Relaxed structures: SrMgRh2Ge2

In SrMgRh2Ge2, one Ge atom in 8 (site 1 of 2) was replaced by Ga, As or Sn. All runs used one cell of 24 atoms, in which the atoms and the lattice relaxed.

SrMgRh2Ge2 (P4mm), relaxed in r2SCAN:
{"group": "P4mm", "cell": {"a": 4.099, "c": 7.349}, "sites": [["Ge", "1a", 0, 0, 0.5607], ["Ge", "1b", 0.5, 0.5, 0.1821], ["Mg", "1b", 0.5, 0.5, 0.6338], ["Rh", "2c", 0, 0.5, 0.3674], ["Sr", "1a", 0, 0, 0.9996]]}

SrMgRh2Ge2 (P4mm), relaxed in PBEsol:
{"group": "P4mm", "cell": {"a": 4.078, "c": 7.235}, "sites": [["Ge", "1a", 0, 0, 0.5617], ["Ge", "1b", 0.5, 0.5, 0.1768], ["Mg", "1b", 0.5, 0.5, 0.6407], ["Rh", "2c", 0, 0.5, 0.3658], ["Sr", "1a", 0, 0, 0]]}

SrMgRh2Ge2 (P4mm), relaxed in r2SCAN+SOC:
{"group": "P4mm", "cell": {"a": 4.1, "c": 7.347}, "sites": [["Ge", "1a", 0, 0, 0.5607], ["Ge", "1b", 0.5, 0.5, 0.182], ["Mg", "1b", 0.5, 0.5, 0.6338], ["Rh", "2c", 0, 0.5, 0.3674], ["Sr", "1a", 0, 0, 0.9997]]}

Ga substituting for Ge (site 1 of 2) in SrMgRh2Ge2 (P4mm), 1 in 8, relaxed in r2SCAN:
{"group": "I4mm", "cell": {"a": 8.246, "c": 14.547}, "sites": [["Ga", "2a", 0, 0, 0.222], ["Ge", "2a", 0, 0, 0.7181], ["Ge", "4b", 0, 0.5, 0.22], ["Ge", "8c", 0.2493, 0.2493, 0.9091], ["Mg", "8c", 0.2478, 0.2478, 0.184], ["Rh", "8d", 0, 0.2493, 0.8152], ["Rh", "8d", 0, 0.2522, 0.3177], ["Sr", "2a", 0, 0, 0.4981], ["Sr", "2a", 0, 0, 0.9979], ["Sr", "4b", 0, 0.5, 0.499]]}

Ga substituting for Ge (site 1 of 2) in SrMgRh2Ge2 (P4mm), 1 in 8, relaxed in PBEsol:
{"group": "I4mm", "cell": {"a": 8.197, "c": 14.336}, "sites": [["Ga", "2a", 0, 0, 0.2211], ["Ge", "2a", 0, 0, 0.718], ["Ge", "4b", 0, 0.5, 0.2196], ["Ge", "8c", 0.2493, 0.2493, 0.9118], ["Mg", "8c", 0.2481, 0.2481, 0.1802], ["Rh", "8d", 0, 0.2493, 0.8161], ["Rh", "8d", 0, 0.252, 0.3183], ["Sr", "2a", 0, 0, 0.4983], ["Sr", "2a", 0, 0, 0.998], ["Sr", "4b", 0, 0.5, 0.499]]}

Ga substituting for Ge (site 1 of 2) in SrMgRh2Ge2 (P4mm), 1 in 8, relaxed in r2SCAN+SOC:
{"group": "I4mm", "cell": {"a": 8.245, "c": 14.546}, "sites": [["Ga", "2a", 0, 0, 0.222], ["Ge", "2a", 0, 0, 0.7181], ["Ge", "4b", 0, 0.5, 0.22], ["Ge", "8c", 0.2493, 0.2493, 0.9091], ["Mg", "8c", 0.2478, 0.2478, 0.1839], ["Rh", "8d", 0, 0.2493, 0.8152], ["Rh", "8d", 0, 0.2521, 0.3177], ["Sr", "2a", 0, 0, 0.4982], ["Sr", "2a", 0, 0, 0.9981], ["Sr", "4b", 0, 0.5, 0.4992]]}

As substituting for Ge (site 1 of 2) in SrMgRh2Ge2 (P4mm), 1 in 8, relaxed in r2SCAN:
{"group": "I4mm", "cell": {"a": 8.18, "c": 14.725}, "sites": [["As", "2a", 0, 0, 0.2145], ["Ge", "2a", 0, 0, 0.7215], ["Ge", "4b", 0, 0.5, 0.2198], ["Ge", "8c", 0.2489, 0.2489, 0.4095], ["Mg", "8c", 0.2475, 0.2475, 0.6827], ["Rh", "8d", 0, 0.2474, 0.3146], ["Rh", "8d", 0, 0.2505, 0.8178], ["Sr", "2a", 0, 0, 0.0016], ["Sr", "2a", 0, 0, 0.502], ["Sr", "4b", 0, 0.5, 0.0003]]}

As substituting for Ge (site 1 of 2) in SrMgRh2Ge2 (P4mm), 1 in 8, relaxed in PBEsol:
{"group": "I4mm", "cell": {"a": 8.139, "c": 14.489}, "sites": [["As", "2a", 0, 0, 0.2146], ["Ge", "2a", 0, 0, 0.7209], ["Ge", "4b", 0, 0.5, 0.2192], ["Ge", "8c", 0.2489, 0.2489, 0.4122], ["Mg", "8c", 0.2477, 0.2477, 0.6792], ["Rh", "8d", 0, 0.2473, 0.3154], ["Rh", "8d", 0, 0.2505, 0.8186], ["Sr", "2a", 0, 0, 0.0013], ["Sr", "2a", 0, 0, 0.5014], ["Sr", "4b", 0, 0.5, 0.5]]}

As substituting for Ge (site 1 of 2) in SrMgRh2Ge2 (P4mm), 1 in 8, relaxed in r2SCAN+SOC:
{"group": "I4mm", "cell": {"a": 8.182, "c": 14.719}, "sites": [["As", "2a", 0, 0, 0.2145], ["Ge", "2a", 0, 0, 0.7214], ["Ge", "4b", 0, 0.5, 0.2198], ["Ge", "8c", 0.2489, 0.2489, 0.4095], ["Mg", "8c", 0.2475, 0.2475, 0.6827], ["Rh", "8d", 0, 0.2474, 0.3147], ["Rh", "8d", 0, 0.2505, 0.8178], ["Sr", "2a", 0, 0, 0.0015], ["Sr", "2a", 0, 0, 0.5018], ["Sr", "4b", 0, 0.5, 0.0002]]}

Sn substituting for Ge (site 1 of 2) in SrMgRh2Ge2 (P4mm), 1 in 8, relaxed in r2SCAN:
{"group": "I4mm", "cell": {"a": 8.245, "c": 14.852}, "sites": [["Ge", "2a", 0, 0, 0.7225], ["Ge", "4b", 0, 0.5, 0.2223], ["Ge", "8c", 0.2482, 0.2482, 0.408], ["Mg", "8c", 0.2432, 0.2432, 0.6854], ["Rh", "8d", 0, 0.2502, 0.8177], ["Rh", "8d", 0, 0.2527, 0.3175], ["Sn", "2a", 0, 0, 0.2052], ["Sr", "2a", 0, 0, 0.5008], ["Sr", "2a", 0, 0, 0.9888], ["Sr", "4b", 0, 0.5, 0.0009]]}

Sn substituting for Ge (site 1 of 2) in SrMgRh2Ge2 (P4mm), 1 in 8, relaxed in PBEsol:
{"group": "I4mm", "cell": {"a": 8.198, "c": 14.628}, "sites": [["Ge", "2a", 0, 0, 0.722], ["Ge", "4b", 0, 0.5, 0.2214], ["Ge", "8c", 0.2483, 0.2483, 0.4107], ["Mg", "8c", 0.2433, 0.2433, 0.6818], ["Rh", "8d", 0, 0.2504, 0.8183], ["Rh", "8d", 0, 0.2527, 0.3185], ["Sn", "2a", 0, 0, 0.205], ["Sr", "2a", 0, 0, 0.5006], ["Sr", "2a", 0, 0, 0.9886], ["Sr", "4b", 0, 0.5, 0.0008]]}

Sn substituting for Ge (site 1 of 2) in SrMgRh2Ge2 (P4mm), 1 in 8, relaxed in r2SCAN+SOC:
{"group": "I4mm", "cell": {"a": 8.246, "c": 14.846}, "sites": [["Ge", "2a", 0, 0, 0.7225], ["Ge", "4b", 0, 0.5, 0.2222], ["Ge", "8c", 0.2482, 0.2482, 0.4081], ["Mg", "8c", 0.2432, 0.2432, 0.6854], ["Rh", "8d", 0, 0.2503, 0.8177], ["Rh", "8d", 0, 0.2527, 0.3175], ["Sn", "2a", 0, 0, 0.2051], ["Sr", "2a", 0, 0, 0.5007], ["Sr", "2a", 0, 0, 0.9887], ["Sr", "4b", 0, 0.5, 0.0008]]}
